Relaxed structures: AuNi5Te8

One point defect at a time was put into AuNi5Te8: Ni vacancy (6-fold site); Te vacancy (next to 1 Au and 3 Ni); Te vacancy (next to 4 Ni). The perfect cell has 28 atoms. Its lattice was held, and the atoms relaxed.

A neutral Ni vacancy (6-fold site) in AuNi5Te8 (I-4m2), 28-atom cell, relaxed in r2SCAN:
27
Lattice="5.4304 0 -5.4304 5.4304 0 5.4304 0 -10.8607 0" pbc="T T T"
Te 4.32 -4.21 -4.218
Ni 4.109 -6.78 -4.028
Ni 4.049 -9.502 -1.381
Te 4.018 -6.877 -1.412
Te 6.879 -4.006 -1.412
Ni 6.753 -1.391 -1.416
Ni 1.402 -6.78 -1.322
Te 6.605 -9.692 -1.202
Te 4.186 -1.216 -1.244
Te 1.212 -4.21 -1.111
Ni 5.49 -5.43 0.059
Te 6.572 -1.207 1.142
Te 4.228 -9.692 1.175
Te 1.248 -6.584 1.248
Ni 4.014 -1.391 1.323
Ni 6.785 -9.503 1.355
Te 9.39 -9.397 1.44
Te 4.019 -4.006 1.448
Te 1.39 -1.377 1.39
Te 6.924 -6.891 1.494
Au 8.074 -2.784 2.644
Au 2.745 -8.151 2.745
Te 3.935 -1.456 3.935
Te 6.871 -9.397 3.96
Ni 4.07 -4.062 4.07
Te 4.283 -6.606 4.283
Ni 5.386 -10.825 5.386

A neutral Ni vacancy (6-fold site) in AuNi5Te8 (I-4m2), 28-atom cell, relaxed in PBEsol:
27
Lattice="5.3732 0 -5.3732 5.3732 0 5.3732 0 -10.7459 0" pbc="T T T"
Te 4.311 -4.146 -4.16
Ni 4.09 -6.698 -3.964
Ni 3.999 -9.399 -1.374
Te 3.987 -6.806 -1.387
Te 6.806 -3.981 -1.425
Ni 6.67 -1.394 -1.433
Ni 1.409 -6.698 -1.284
Te 6.53 -9.6 -1.2
Te 4.129 -1.202 -1.244
Te 1.213 -4.146 -1.062
Ni 5.443 -5.38 0.07
Te 6.479 -1.203 1.106
Te 4.173 -9.6 1.156
Ni 6.711 -9.401 1.338
Te 1.268 -6.46 1.268
Te 1.347 -1.409 1.347
Ni 3.941 -1.394 1.297
Te 9.291 -9.287 1.423
Te 3.948 -3.981 1.432
Te 6.872 -6.814 1.499
Au 7.972 -2.751 2.598
Au 2.737 -8.061 2.737
Te 6.796 -9.287 3.918
Te 3.878 -1.447 3.878
Ni 4.029 -4.014 4.029
Te 4.26 -6.528 4.26
Ni 5.312 -10.712 5.312

A neutral Te vacancy (next to 1 Au and 3 Ni) in AuNi5Te8 (I-4m2), 28-atom cell, relaxed in r2SCAN:
27
Lattice="5.4304 0 -5.4304 5.4304 0 5.4304 0 -10.8607 0" pbc="T T T"
Te 4.281 -4.232 -4.201
Ni 4.068 -6.806 -4.038
Ni 4.026 -9.343 -1.405
Ni 1.392 -6.806 -1.362
Te 4.001 -6.773 -1.43
Te 6.892 -3.928 -1.436
Ni 6.967 -1.37 -1.394
Te 6.505 -9.763 -1.26
Te 1.23 -4.232 -1.149
Ni 0.047 -10.811 0.047
Ni 5.465 -5.39 0.035
Te 4.17 -9.763 1.075
Te 6.498 -1.173 1.068
Te 1.209 -6.654 1.209
Ni 6.734 -9.504 1.303
Ni 1.393 -4.085 1.393
Te 9.367 -9.435 1.473
Te 6.881 -6.898 1.45
Te 3.995 -3.928 1.461
Te 1.477 -1.462 1.477
Ni 4.037 -1.37 1.536
Au 7.956 -2.791 2.525
Au 2.734 -8.221 2.734
Te 6.903 -9.435 3.937
Ni 4.091 -4.043 4.091
Te 4.089 -1.443 4.089
Te 4.247 -6.633 4.247

A neutral Te vacancy (next to 1 Au and 3 Ni) in AuNi5Te8 (I-4m2), 28-atom cell, relaxed in PBEsol:
27
Lattice="5.3732 0 -5.3732 5.3732 0 5.3732 0 -10.7459 0" pbc="T T T"
Te 4.237 -4.191 -4.154
Ni 4.02 -6.74 -3.992
Ni 3.975 -9.236 -1.398
Ni 1.381 -6.74 -1.353
Te 3.957 -6.697 -1.416
Te 6.826 -3.893 -1.423
Ni 6.899 -1.361 -1.383
Te 6.427 -9.664 -1.256
Te 1.22 -4.191 -1.136
Ni 5.413 -5.329 0.039
Ni 0.051 -10.687 0.051
Te 4.117 -9.664 1.054
Te 6.43 -1.164 1.057
Te 1.193 -6.588 1.193
Ni 6.657 -9.399 1.284
Te 9.257 -9.328 1.449
Te 6.808 -6.833 1.435
Ni 1.379 -4.054 1.379
Te 3.95 -3.893 1.452
Te 1.458 -1.454 1.458
Ni 3.99 -1.361 1.526
Au 7.904 -2.727 2.531
Au 2.71 -8.135 2.71
Te 6.822 -9.328 3.884
Ni 4.045 -3.998 4.045
Te 4.048 -1.43 4.048
Te 4.208 -6.557 4.208

A neutral Te vacancy (next to 4 Ni) in AuNi5Te8 (I-4m2), 28-atom cell, relaxed in r2SCAN:
27
Lattice="5.4304 0 -5.4304 5.4304 0 5.4304 0 -10.8607 0" pbc="T T T"
Te 4.296 -4.368 -4.186
Ni 3.947 -9.748 -1.484
Ni 6.732 -1.345 -1.452
Te 6.97 -3.903 -1.378
Te 4.121 -1.403 -1.309
Te 6.47 -9.646 -1.249
Te 1.244 -4.368 -1.134
Ni 6.326 -4.564 0.895
Te 4.181 -9.646 1.039
Te 6.525 -1.15 1.095
Ni 9.534 -6.889 1.209
Te 1.196 -6.656 1.196
Ni 6.748 -9.465 1.318
Ni 3.978 -1.345 1.302
Te 9.365 -9.412 1.422
Ni 1.416 -4.075 1.416
Te 1.388 -1.458 1.388
Te 4.052 -3.903 1.539
Te 7.042 -6.836 1.611
Au 7.92 -2.878 2.489
Au 2.694 -8.256 2.694
Te 6.853 -9.412 3.935
Te 3.941 -1.44 3.941
Ni 6.64 -6.889 4.104
Te 4.145 -6.625 4.145
Ni 4.105 -4.053 4.105
Ni 5.381 -0.007 5.381

A neutral Te vacancy (next to 4 Ni) in AuNi5Te8 (I-4m2), 28-atom cell, relaxed in PBEsol:
27
Lattice="5.3732 0 -5.3732 5.3732 0 5.3732 0 -10.7459 0" pbc="T T T"
Te 4.246 -4.325 -4.146
Ni 3.891 -9.634 -1.482
Ni 6.66 -1.331 -1.453
Te 6.897 -3.862 -1.364
Te 4.083 -1.378 -1.29
Te 6.395 -9.553 -1.243
Te 1.227 -4.325 -1.127
Ni 6.313 -4.459 0.94
Te 4.13 -9.553 1.022
Te 6.448 -1.148 1.075
Ni 9.435 -6.831 1.217
Te 1.185 -6.588 1.185
Ni 6.669 -9.362 1.296
Ni 3.92 -1.331 1.287
Te 9.255 -9.324 1.395
Ni 1.41 -4.034 1.41
Te 1.361 -1.452 1.361
Te 4.009 -3.862 1.523
Te 6.967 -6.763 1.593
Au 7.861 -2.823 2.488
Au 2.673 -8.164 2.673
Te 6.769 -9.324 3.882
Te 3.884 -1.432 3.884
Ni 6.59 -6.831 4.062
Te 4.116 -6.552 4.116
Ni 4.064 -4.007 4.064
Ni 5.312 -0.012 5.312
